Crystal record: NbWO4 (Pmn21)

The starting structure is that of NbO2 (P4_2/mnm), with 1/2 of the Nb replaced by W in one ordered arrangement.

We optimised the atoms and lattice with plane-wave PBE in VASP, keeping the symmetry.

Computing times, on virtual CPUs of a shared server
Method | k-points | One run
PBE (VASP) | 12×3×7 | 2.9 min on 2 CPUs
r2SCAN (VASP) | 12×3×7 | 4.1 min on 4 CPUs
One run is the wall time to compute the 12-atom cell from scratch, at fixed geometry with those k-points, plus any analysis of its bands, orbitals and charges, which differs between methods.

A machine-learned potential finds that this structure, once disturbed, distorts and gains at least 10 meV per atom. The density of states is a broadened average over interpolated bands, and can be 20% or more from the value at the Fermi level itself.

data_NbWO4
_symmetry_space_group_name_H-M 'Pmn21'
_symmetry_Int_Tables_number 31
_cell_length_a 2.8
_cell_length_b 10
_cell_length_c 4.99
_cell_angle_alpha 90
_cell_angle_beta 90
_cell_angle_gamma 90
loop_
_atom_site_label
_atom_site_fract_x
_atom_site_fract_y
_atom_site_fract_z
O1 0 0.5172 0.7208
O2 0 0.2366 0.2813
O3 0 0.7292 0.2867
O4 0 0.0181 0.7146
Nb1 0 0.875 0.9965
W1 0 0.3758 0

Property | PBE
Formation energy (eV/atom) | −2.186
Volume per atom (Å³) | 11.64
Density of states within 0.4 eV of E_F (states/eV per atom) | 0.43

It has no band gap in PBE, and the states at the Fermi level are mainly W d and Nb d. The machine-learned potential PET-OMat-S has no result, as it relaxes the parent to another structure.